Relaxed structures: TaNiSi

Films of TaNiSi with (10-10) faces were cut to different thicknesses. Each has the bulk's composition, and bare surfaces. Indices refer to the conventional cell of the ordered crystal (P-62m). The in-plane lattice was held at the bulk's, and all atoms relaxed.

TaNiSi (P-62m), relaxed in PBEsol:
{"group": "P-62m", "cell": {"a": 6.124, "c": 3.664}, "sites": [["Ni", "3g", 0, 0.7516, 0.5], ["Si", "1a", 0, 0, 0], ["Si", "2d", "1/3", "2/3", 0.5], ["Ta", "3f", 0, 0.4189, 0]]}

The (10-10) surface of TaNiSi (P-62m), 5.3 Å film, relaxed in r2SCAN:
9
Lattice="6.1467 0 0 0 3.6669 0 0 0 17.4436" pbc="T T F"
Ta 4.412 0 6.682
Si 0.058 1.833 6.854
Ni 2.338 1.833 7.441
Ta 0.393 0 8.722
Si 2.974 0 8.722
Ni 4.531 1.833 8.722
Ni 2.338 1.833 10.003
Si 0.058 1.833 10.59
Ta 4.412 0 10.762

The (10-10) surface of TaNiSi (P-62m), 5.3 Å film, relaxed in PBEsol:
9
Lattice="6.1239 0 0 0 3.6638 0 0 0 17.4436" pbc="T T F"
Ta 4.396 0 6.7
Si 0.067 1.832 6.852
Ni 2.335 1.832 7.438
Ta 0.379 0 8.722
Si 2.944 0 8.722
Ni 4.514 1.832 8.722
Ni 2.335 1.832 10.006
Si 0.067 1.832 10.591
Ta 4.396 0 10.743

The (10-10) surface of TaNiSi (P-62m), 10.6 Å film, relaxed in r2SCAN:
18
Lattice="6.1467 0 0 0 3.6669 0 0 0 22.7468" pbc="T T F"
Ta 4.429 0 6.663
Si 0.062 1.833 6.793
Ni 2.316 1.833 7.516
Ta 0.46 0 8.604
Si 3.028 0 8.74
Ni 4.566 1.833 8.767
Ni 2.303 1.833 10.091
Si 6.145 1.833 10.439
Ta 4.351 0 10.946
Ta 1.278 0 11.8
Si 3.071 1.833 12.308
Ni 5.376 1.833 12.656
Si 6.101 0 14.007
Ni 1.493 1.833 13.979
Ta 3.533 0 14.142
Ni 5.389 1.833 15.231
Si 3.135 1.833 15.953
Ta 1.356 0 16.083

The (10-10) surface of TaNiSi (P-62m), 10.6 Å film, relaxed in PBEsol:
18
Lattice="6.1239 0 0 0 3.6638 0 0 0 22.7468" pbc="T T F"
Ta 4.412 0 6.695
Si 0.068 1.832 6.793
Ni 2.301 1.832 7.534
Ta 0.451 0 8.601
Si 3.014 0 8.765
Ni 4.543 1.832 8.772
Ni 2.303 1.832 10.097
Si 0.001 1.832 10.433
Ta 4.341 0 10.958
Ta 1.279 0 11.789
Si 3.063 1.832 12.314
Ni 5.365 1.832 12.65
Si 6.076 0 13.982
Ni 1.481 1.832 13.975
Ta 3.513 0 14.146
Ni 5.363 1.832 15.213
Si 3.13 1.832 15.954
Ta 1.35 0 16.052

The (10-10) surface of TaNiSi (P-62m), 15.9 Å film, relaxed in r2SCAN:
27
Lattice="6.1467 0 0 0 3.6669 0 0 0 28.05" pbc="T T F"
Ta 4.442 0 6.653
Si 0.076 1.833 6.781
Ni 2.323 1.833 7.504
Ta 0.461 0 8.595
Si 3.03 0 8.727
Ni 4.572 1.833 8.75
Ni 2.298 1.833 10.072
Si 6.14 1.833 10.441
Ta 4.355 0 10.928
Ta 1.271 0 11.791
Si 3.068 1.833 12.262
Ni 5.377 1.833 12.694
Ta 3.572 0 14.025
Si 6.14 0 14.025
Ni 1.518 1.833 14.025
Ni 5.377 1.833 15.356
Si 3.068 1.833 15.788
Ta 1.271 0 16.259
Ta 4.355 0 17.122
Si 6.14 1.833 17.609
Ni 2.298 1.833 17.978
Si 3.03 0 19.323
Ni 4.572 1.833 19.3
Ta 0.461 0 19.455
Ni 2.323 1.833 20.546
Si 0.076 1.833 21.269
Ta 4.442 0 21.397

The (10-10) surface of TaNiSi (P-62m), 15.9 Å film, relaxed in PBEsol:
27
Lattice="6.1239 0 0 0 3.6638 0 0 0 28.05" pbc="T T F"
Ta 4.419 0 6.691
Si 0.077 1.832 6.792
Ni 2.307 1.832 7.529
Ta 0.45 0 8.603
Si 3.014 0 8.759
Ni 4.548 1.832 8.765
Ni 2.296 1.832 10.085
Si 6.119 1.832 10.448
Ta 4.344 0 10.947
Ta 1.27 0 11.794
Si 3.059 1.832 12.271
Ni 5.363 1.832 12.699
Si 0.001 0 14.025
Ta 3.563 0 14.025
Ni 1.514 1.832 14.025
Ni 5.363 1.832 15.351
Si 3.059 1.832 15.779
Ta 1.27 0 16.256
Ta 4.344 0 17.103
Si 6.119 1.832 17.602
Ni 2.296 1.832 17.965
Si 3.014 0 19.291
Ni 4.548 1.832 19.285
Ta 0.45 0 19.447
Ni 2.307 1.832 20.521
Si 0.077 1.832 21.258
Ta 4.419 0 21.359

The (10-10) surface of TaNiSi (P-62m), 21.2 Å film, relaxed in r2SCAN:
36
Lattice="6.1467 0 0 0 3.6669 0 0 0 33.3532" pbc="T T F"
Ta 4.439 0 6.644
Si 0.075 1.833 6.774
Ni 2.327 1.833 7.495
Ta 0.464 0 8.587
Si 3.033 0 8.721
Ni 4.574 1.833 8.741
Ni 2.302 1.833 10.063
Si 6.143 1.833 10.431
Ta 4.357 0 10.921
Ta 1.277 0 11.78
Si 3.071 1.833 12.256
Ni 5.378 1.833 12.685
Ta 3.571 0 14.023
Si 6.14 0 14.01
Ni 1.521 1.833 14.012
Ni 5.377 1.833 15.339
Si 3.066 1.833 15.793
Ta 1.277 0 16.239
Ta 4.351 0 17.114
Si 6.14 1.833 17.56
Ni 2.303 1.833 18.014
Ta 0.498 0 19.33
Si 3.067 0 19.343
Ni 4.594 1.833 19.341
Ni 2.305 1.833 20.669
Si 6.145 1.833 21.097
Ta 4.35 0 21.574
Ta 1.284 0 22.432
Si 3.069 1.833 22.922
Ni 5.376 1.833 23.29
Si 6.107 0 24.632
Ni 1.501 1.833 24.612
Ta 3.537 0 24.766
Ni 5.4 1.833 25.858
Si 3.148 1.833 26.579
Ta 1.366 0 26.709

The (10-10) surface of TaNiSi (P-62m), 21.2 Å film, relaxed in PBEsol:
36
Lattice="6.1239 0 0 0 3.6638 0 0 0 33.3532" pbc="T T F"
Ta 4.419 0 6.695
Si 0.077 1.832 6.796
Ni 2.308 1.832 7.532
Ta 0.452 0 8.606
Si 3.015 0 8.763
Ni 4.548 1.832 8.769
Ni 2.298 1.832 10.088
Si 6.121 1.832 10.449
Ta 4.346 0 10.95
Ta 1.275 0 11.792
Si 3.061 1.832 12.276
Ni 5.362 1.832 12.7
Si 0.001 0 14.02
Ta 3.561 0 14.034
Ni 1.516 1.832 14.022
Ni 5.36 1.832 15.342
Si 3.055 1.832 15.795
Ta 1.276 0 16.247
Ta 4.337 0 17.106
Si 6.117 1.832 17.558
Ni 2.299 1.832 18.012
Ta 0.499 0 19.319
Si 3.063 0 19.333
Ni 4.578 1.832 19.331
Ni 2.3 1.832 20.653
Si 6.123 1.832 21.077
Ta 4.337 0 21.561
Ta 1.284 0 22.404
Si 3.059 1.832 22.904
Ni 5.36 1.832 23.265
Si 6.077 0 24.59
Ni 1.486 1.832 24.585
Ta 3.514 0 24.747
Ni 5.37 1.832 25.821
Si 3.139 1.832 26.557
Ta 1.357 0 26.658
